Monoclinic Ba5YC6 from first principles

This crystal was modelled from Ba5YO6 (C2/m) by replacing O by C.

PBEsol: plane-wave DFT (Quantum ESPRESSO), gave the structure
MACE-MPA-0: machine-learned potential, relaxed for itself

Computing times, on virtual CPUs of a shared AMD EPYC server
Method | k-points | One run
PBEsol (Quantum ESPRESSO) | 6×6×5 | 4.3 min on 8 CPUs
r2SCAN (VASP) | 6×6×5 | not given
v2-sregTM (VASP) | 6×6×5 | not given
MACE-MPA-0 | n/a | under 1 s on 1 CPU
One run is the wall time to compute the 12-atom cell from scratch, at fixed geometry with those k-points, plus any analysis of its bands, orbitals and charges, which differs between methods.

The formation energy's elemental references include diamond-cubic C. The density of states is a broadened average over interpolated bands, and can be 20% or more from the value at the Fermi level itself.

The crystal is monoclinic (C2/m). Its primitive cell in fractional coordinates:
a, b, c = 6.929, 6.929, 6.991 Å; α, β, γ = 99.91°, 99.91°, 121.32°
C 0.3019 0.3019 0.7177
C 0.6981 0.6981 0.2823
C 0.856 0.5704 0.7279
C 0.144 0.4296 0.2721
C 0.4296 0.144 0.2721
C 0.5704 0.856 0.7279
Y 0.5 0.5 0.5
Ba 0 0 0
Ba 0.668 0.332 0
Ba 0.332 0.668 0
Ba 0.833 0.167 0.5
Ba 0.167 0.833 0.5

At 0 K, MACE-MPA-0 finds no imaginary vibration at the zone centre. In PBEsol it is unstable against its elements.

Formation energy (eV/atom): PBEsol gives 1.213, MACE-MPA-0 gives 1.115
Volume per atom (Å³): PBEsol gives 22.37, MACE-MPA-0 gives 24.58
Bulk modulus (GPa): MACE-MPA-0 gives 42
Density of states within 0.4 eV of E_F (states/eV per atom): PBEsol gives 1.14

It has no band gap in PBEsol, and the states at the Fermi level are mainly C p.